Relaxed structures: Ti3CoPd2Ge3

Shear strain was applied to Ti3CoPd2Ge3 between [010] and [001]. The strain is the decrease of the right angle between them, in hundredths of a radian. Indices refer to the conventional cell of the ordered crystal (Amm2). Only the atoms relaxed in the strained cells.

Ti3CoPd2Ge3 (Amm2), +0.75% shear strain between [010] and [001], relaxed in PBE (Quantum ESPRESSO):
{"group": "Pm", "cell": {"a": 6.383, "b": 3.734, "c": 6.537, "beta": 118.79}, "sites": [["Co", "1b", 0.7388, 0.5, 0.9985], ["Ge", "1a", 0.9706, 0, 0.0001], ["Ge", "1b", 0.3465, 0.5, 0.6758], ["Ge", "1b", 0.6713, 0.5, 0.3242], ["Pd", "1b", 0.2497, 0.5, 0.2537], ["Pd", "1b", 0.9947, 0.5, 0.7456], ["Ti", "1a", 0.0054, 0, 0.4193], ["Ti", "1a", 0.4363, 0, 0.0007], ["Ti", "1a", 0.5867, 0, 0.582]]}

Ti3CoPd2Ge3 (Amm2), +1.5% shear strain between [010] and [001], relaxed in PBE (Quantum ESPRESSO):
{"group": "Pm", "cell": {"a": 6.383, "b": 3.734, "c": 6.516, "beta": 118.46}, "sites": [["Co", "1b", 0.7379, 0.5, 0.997], ["Ge", "1a", 0.9706, 0, 0.0003], ["Ge", "1b", 0.3462, 0.5, 0.6758], ["Ge", "1b", 0.6717, 0.5, 0.3242], ["Pd", "1b", 0.25, 0.5, 0.2533], ["Pd", "1b", 0.9942, 0.5, 0.7454], ["Ti", "1a", 0.0059, 0, 0.42], ["Ti", "1a", 0.4366, 0, 0.0014], ["Ti", "1a", 0.587, 0, 0.5826]]}

Ti3CoPd2Ge3 (Amm2), +2.25% shear strain between [010] and [001], relaxed in PBE (Quantum ESPRESSO):
{"group": "Pm", "cell": {"a": 6.383, "b": 3.734, "c": 6.495, "beta": 118.13}, "sites": [["Co", "1b", 0.7369, 0.5, 0.9955], ["Ge", "1a", 0.9706, 0, 0.0005], ["Ge", "1b", 0.3459, 0.5, 0.6757], ["Ge", "1b", 0.6721, 0.5, 0.3243], ["Pd", "1b", 0.2504, 0.5, 0.2529], ["Pd", "1b", 0.9937, 0.5, 0.7451], ["Ti", "1a", 0.0063, 0, 0.4207], ["Ti", "1a", 0.4369, 0, 0.002], ["Ti", "1a", 0.5872, 0, 0.5832]]}
